CaLa3 (P-6m2)

This crystal was modelled from CaY3 (P-6m2) by replacing Y by La.

Our DFT code relaxed the cell in r2SCAN, with our DFT code's soft PAW datasets, plane waves to 500 eV, Gaussian smearing of 0.1 eV. A copy was also relaxed with PBEsol (our DFT code).

Computing times, on virtual CPUs of a shared AMD EPYC server
Method | k-points | One run
r2SCAN (our DFT code) | 12×12×3 | 48 s on 1 CPU
PBEsol (our DFT code) | 12×12×3 | 22 s on 1 CPU
r2SCAN-L (VASP) | 12×12×3 | not given
HSE06 (our DFT code) | 10×10×3 | 56 s on 4 CPUs
HSE12s (our DFT code) | 10×10×3 | 58 s on 4 CPUs
One run is the wall time to compute the 4-atom cell from scratch, at fixed geometry with those k-points, plus any analysis of its bands, orbitals and charges, which differs between methods.

The plasma energy is the unscreened one, from the bands' slopes on the Fermi surface, which was sampled on a fine grid of its own, and not on the k-mesh. It is not the plasmon's energy, which is shifted by transitions between bands. Among metals that have been measured, Drude fits to optical data mostly come within 10% of such values for simple and noble metals. They are up to about 40% lower for transition metals and their compounds, and lower still for strongly correlated ones. The mean over directions is a root mean square. The product ρλ of resistivity and mean free path follows from the Fermi surface alone, which was sampled on a fine grid of its own, and not on the k-mesh. It assumes one mean free path λ for all electrons, and gives neither ρ nor λ by itself. The smaller it is, the less resistivity a thin film's or wire's surfaces add. As a guide to real films it is rough: among metals that have been measured, fits to resistivity against thickness match it for some, and are larger for most, at times tenfold. The mean over directions is a harmonic one, and can be far from the value in any one direction: here the values in the basal plane and along c differ by a factor of up to 1.7.

The crystal is hexagonal (P-6m2). Its primitive cell in POSCAR format:
CaLa3
1.0
3.7904 0 0
-1.8952 3.2826 0
0 0 12.563
Ca La
1 3
Direct
0 0 0
0 0 0.5
0.3333 0.6667 0.2607
0.3333 0.6667 0.7393

At 0 K, PBEsol finds an imaginary vibration in a supercell of 128 atoms, which may only come from too few k-points, though AM05 in the program VASP finds no imaginary vibration at the zone centre. In r2SCAN it is unstable against its elements.

Method | Formation energy (eV/atom) | Volume per atom (Å³) | Drude plasma energy (mean over directions), in eV | Resistivity times mean free path, ρλ (mean over directions), in 10⁻¹⁶ Ω m²
r2SCAN | 0.044 | 39.08 | 2.80 | 16.8
PBEsol | 0.052 | 35.87 | 3.02 | 16.5

It has no band gap in r2SCAN, and the states at the Fermi level are mainly La d. It has none in HSE06 or HSE12s either. SCAN in the program GPAW has no result, as it didn't converge within the allowed steps.